Relaxed structures: SiC

One point defect at a time was put into SiC: C vacancy; Si-on-C antisite; H interstitial. The perfect cell has 48 atoms. Its lattice was held, and the atoms relaxed.

A neutral C vacancy in SiC (P63mc), 48-atom cell, relaxed in PBEsol (GPAW):
{"group": "R3", "cell": {"a": 10.674, "c": 15.172}, "sites": [["C", "3a", 0, 0, 0.5432], ["C", "3a", 0, 0, 0.8733], ["C", "9b", 0.0004, 0.3336, 0.0419], ["C", "9b", 0.001, 0.8335, 0.0388], ["C", "9b", 0.0063, 0.5023, 0.8762], ["C", "9b", 0.1658, 0.6671, 0.0446], ["C", "9b", 0.166, 0.6667, 0.375], ["C", "9b", 0.1662, 0.3334, 0.542], ["C", "9b", 0.1695, 0.3399, 0.8746], ["Si", "3a", 0, 0, 0.3338], ["Si", "3a", 0, 0, 0.668], ["Si", "3a", 0, 0, 0.9978], ["Si", "9b", 0.0002, 0.4996, 0.3333], ["Si", "9b", 0.0004, 0.3341, 0.8334], ["Si", "9b", 0.0006, 0.8414, 0.1631], ["Si", "9b", 0.0009, 0.8314, 0.833], ["Si", "9b", 0.0023, 0.5017, 0.0013], ["Si", "9b", 0.1655, 0.6683, 0.1682], ["Si", "9b", 0.168, 0.8318, 0.9999]]}

A neutral Si-on-C antisite in SiC (P63mc), 48-atom cell, relaxed in PBEsol (GPAW):
{"group": "R3", "cell": {"a": 10.674, "c": 15.172}, "sites": [["C", "3a", 0, 0, 0.5423], ["C", "3a", 0, 0, 0.876], ["C", "9b", 0.0001, 0.3345, 0.7076], ["C", "9b", 0.0002, 0.8299, 0.3794], ["C", "9b", 0.0069, 0.5034, 0.5402], ["C", "9b", 0.1628, 0.6667, 0.7038], ["C", "9b", 0.1648, 0.3337, 0.5414], ["C", "9b", 0.1661, 0.166, 0.7085], ["C", "9b", 0.1696, 0.8299, 0.2096], ["Si", "3a", 0, 0, 0.0014], ["Si", "3a", 0, 0, 0.2086], ["Si", "3a", 0, 0, 0.3513], ["Si", "3a", 0, 0, 0.6671], ["Si", "9b", 0.0002, 0.5002, 0.0011], ["Si", "9b", 0.0002, 0.8108, 0.16], ["Si", "9b", 0.0007, 0.3349, 0.8327], ["Si", "9b", 0.0016, 0.5, 0.3321], ["Si", "9b", 0.0027, 0.8353, 0.503], ["Si", "9b", 0.165, 0.1621, 0.8338], ["Si", "9b", 0.167, 0.8317, 0.9981]]}

A neutral H interstitial in SiC (P63mc), 48-atom cell, spin-polarized, relaxed in PBEsol (GPAW):
49
Lattice="5.0572 -5.3369 -3.0813 -5.0572 0 -6.1625 5.0572 5.3369 -3.0813" pbc="T T T"
C 4.475 -0.875 -10.757
Si 2.562 -0.862 -10.736
Si 2.56 -3.544 -9.212
Si 0.023 -1.763 -9.212
C 1.914 -1.781 -9.212
H 3.353 0.016 -9.213
Si 2.562 1.778 -9.213
C 4.475 1.803 -9.213
Si 0.04 3.569 -9.22
C 1.937 3.571 -9.213
Si 0.046 -4.427 -7.678
C 1.94 -4.432 -7.672
Si -2.497 -0.875 -7.672
C -0.599 -0.87 -7.672
Si 2.562 -0.861 -7.688
C 4.475 -0.873 -7.666
Si 7.622 -0.871 -7.668
Si 0.023 0.909 -7.67
C 1.913 0.918 -7.655
Si 5.103 0.912 -7.667
C 6.997 0.909 -7.674
Si 2.565 -3.536 -6.133
C 4.464 -3.54 -6.13
Si 0.04 -1.751 -6.133
C 1.938 -1.758 -6.135
Si 5.097 -1.764 -6.121
C 6.995 -1.759 -6.127
C -0.599 1.798 -6.128
Si 2.56 1.8 -6.127
C 4.458 1.799 -6.133
Si 0.046 3.57 -6.13
C 1.94 3.578 -6.129
Si 5.091 -4.431 -4.59
Si -2.492 -0.875 -4.592
C -0.593 -0.87 -4.591
Si 2.56 -0.87 -4.593
C 4.458 -0.871 -4.589
Si 0.034 0.909 -4.589
C 1.933 0.909 -4.588
Si 5.081 0.909 -4.593
C 6.971 0.917 -4.608
C 4.464 4.465 -4.591
Si 2.56 -3.538 -3.054
C 4.458 -3.542 -3.051
Si 0.034 -1.76 -3.051
C 1.933 -1.759 -3.053
C 4.458 1.796 -3.05
Si 2.56 1.799 -3.047
C 1.933 0.905 -1.509
